Crystal record: ZrPtPdAu (Pmmm)

ZrPtPdAu was built from ZrRhPdAu (Pmmm) by replacing Rh by Pt.

How was it computed?
Our DFT code relaxed the cell in r2SCAN, with our DFT code's soft PAW datasets, plane waves to 500 eV, Gaussian smearing of 0.1 eV. A copy was also relaxed with the hybrid HSE06 (our DFT code), PBEsol (our DFT code) and the machine-learned potential MACE-MPA-0.

Computing times, on virtual CPUs of a shared AMD EPYC server
Method | k-points | One run
r2SCAN (our DFT code) | 9×9×8 | 40 s on 1 CPU
r2SCAN (VASP) | 9×9×8 | not given
PBEsol (our DFT code) | 9×9×8 | 26 s on 1 CPU
MGGAC (VASP) | 9×9×8 | not given
r2SCAN+SOC (our DFT code) | 9×9×8 | 2.4 min on 2 CPUs
HSE06 (our DFT code) | 7×7×7 | 57 s on 2 CPUs
MACE-MPA-0 | n/a | under 1 s on 1 CPU
One run is the wall time to compute the 4-atom cell from scratch, at fixed geometry with those k-points, plus any analysis of its bands, orbitals and charges, which differs between methods.

A machine-learned potential finds that this structure, once disturbed, distorts and gains at least 20 meV per atom. The Fermi velocity is from interpolated bands, which at times puts it 10 to 20% too low. HSE06 tends to make a metal's bands too wide and its moments too large, so a GGA is often nearer to measurement. The density of states is a broadened average over interpolated bands, and can be 20% or more from the value at the Fermi level itself.

Where are the atoms?
The crystal is orthorhombic (Pmmm). Its primitive cell in extended XYZ format, in Å:
4
Lattice="3.9852 0 0 0 3.9606 0 0 0 4.3099" pbc="T T T"
Zr 0 0 0
Pt 1.993 1.98 0
Pd 1.993 0 2.155
Au 0 1.98 2.155

What does the calculation predict?
Property | r2SCAN | HSE06 | PBEsol | MACE-MPA-0
Formation energy (eV/atom) | −0.663 | −0.715 | −0.649 | −0.683
Volume per atom (Å³) | 17.01 | 16.85 | 16.60 | 17.13
Density of states at E_F (states/eV per atom) | 1.06 | 0.82 | 1.18 | n/a
Highest phonon at Γ (cm⁻¹) | n/a | 166 | 179 | 178
Mean Fermi velocity (10⁵ m/s) | 2.5 | 2.8 | 2.2 | n/a

It has no band gap in r2SCAN. It has none in HSE06 either.

What is known of its stability?
At 0 K, PBEsol finds it unstable against strain.